Relaxed structures: TiSi2O6

Biaxial strain was applied to TiSi2O6 in the (001) plane. Positive strain is tensile. Indices refer to the conventional cell of the ordered crystal (C222). The atoms and the rest of the lattice relaxed, so that the only stress is the imposed one.

TiSi2O6 (C222), -1% biaxial strain in the (001) plane, relaxed in PBE (VASP):
{"group": "C222", "cell": {"a": 5.127, "b": 9.398, "c": 5.928}, "sites": [["O", "4h", 0, 0.2166, 0.5], ["O", "8l", 0.1985, 0.3883, 0.1804], ["Si", "4k", 0.25, 0.25, 0.341], ["Ti", "2b", 0, 0.5, 0]]}

TiSi2O6 (C222), -2% biaxial strain in the (001) plane, relaxed in PBE (VASP):
{"group": "C222", "cell": {"a": 5.075, "b": 9.303, "c": 5.999}, "sites": [["O", "4h", 0, 0.2156, 0.5], ["O", "8l", 0.1998, 0.3889, 0.1808], ["Si", "4k", 0.25, 0.25, 0.341], ["Ti", "2b", 0, 0.5, 0]]}

TiSi2O6 (C222), -3% biaxial strain in the (001) plane, relaxed in PBE (VASP):
{"group": "C222", "cell": {"a": 5.023, "b": 9.208, "c": 6.068}, "sites": [["O", "4h", 0, 0.2144, 0.5], ["O", "8l", 0.2011, 0.3895, 0.1812], ["Si", "4k", 0.25, 0.25, 0.3411], ["Ti", "2b", 0, 0.5, 0]]}

TiSi2O6 (C222), -3% biaxial strain in the (001) plane, other dimensions held, relaxed in PBE (VASP):
{"group": "C222", "cell": {"a": 5.023, "b": 9.208, "c": 5.855}, "sites": [["O", "4h", 0, 0.215, 0.5], ["O", "8l", 0.2093, 0.3911, 0.1787], ["Si", "4k", 0.25, 0.25, 0.3392], ["Ti", "2b", 0, 0.5, 0]]}
